VFeC (P3m1)

The starting structure is that of CV2 (P-3m1), with half of the V replaced by Fe in one ordered arrangement.

How was it computed?
VASP relaxed the cell in PBEsol, with PBE PAW potentials (C, V_sv, Fe), a 520 eV cutoff, Gaussian smearing of 0.1 eV. That geometry also served for r2SCAN (Quantum ESPRESSO). A copy was also relaxed with the machine-learned potential SevenNet-0.

Computing times, on virtual CPUs of a shared server
Method | k-points | One run
PBEsol (VASP) | 16×16×10 | not given
r2SCAN (Quantum ESPRESSO) | 16×16×10 | 8.5 min on 8 CPUs
SevenNet-0 | n/a | under 1 s on 1 CPU
One run is the wall time to compute the 3-atom cell from scratch, at fixed geometry with those k-points, plus any analysis of its bands, orbitals and charges, which differs between methods.

The formation energy's elemental references include diamond-cubic C. Bulk VFeC was computed with parallel spins. At its relaxed geometry under PBEsol, the lower of two antiparallel starts ends within 15 meV per magnetic atom, so the true order is left open. The k-mesh alone can make changes of about 3% in the density of states, so its trend here is hardly resolved.

Where are the atoms?
The crystal is trigonal (P3m1). Its primitive cell in JSON:
{"lattice_angstrom": [[2.8609, 0.0, 0.0], [-1.4305, 2.4776, 0.0], [0.0, 0.0, 4.1509]], "species": ["C", "V", "Fe"], "fractional": [[0.0, 0.0, 0.9841], [0.3333, 0.6667, 0.2546], [0.6667, 0.3333, 0.7613]]}

What does the calculation predict?
Property | PBEsol | SevenNet-0 | r2SCAN
Formation energy (eV/atom) | −0.183 | −0.256 | n/a
Spin moment per atom (μB) | 0.28 | n/a | 0.71
Volume per atom (Å³) | 9.81 | 10.34 | n/a
Bulk modulus (GPa) | n/a | 202 | n/a

It has no band gap in PBEsol, and the states at the Fermi level are mainly Fe d and V d.

What is known of its stability?
At 0 K, SevenNet-0 finds no imaginary vibration in a supercell of 24 atoms.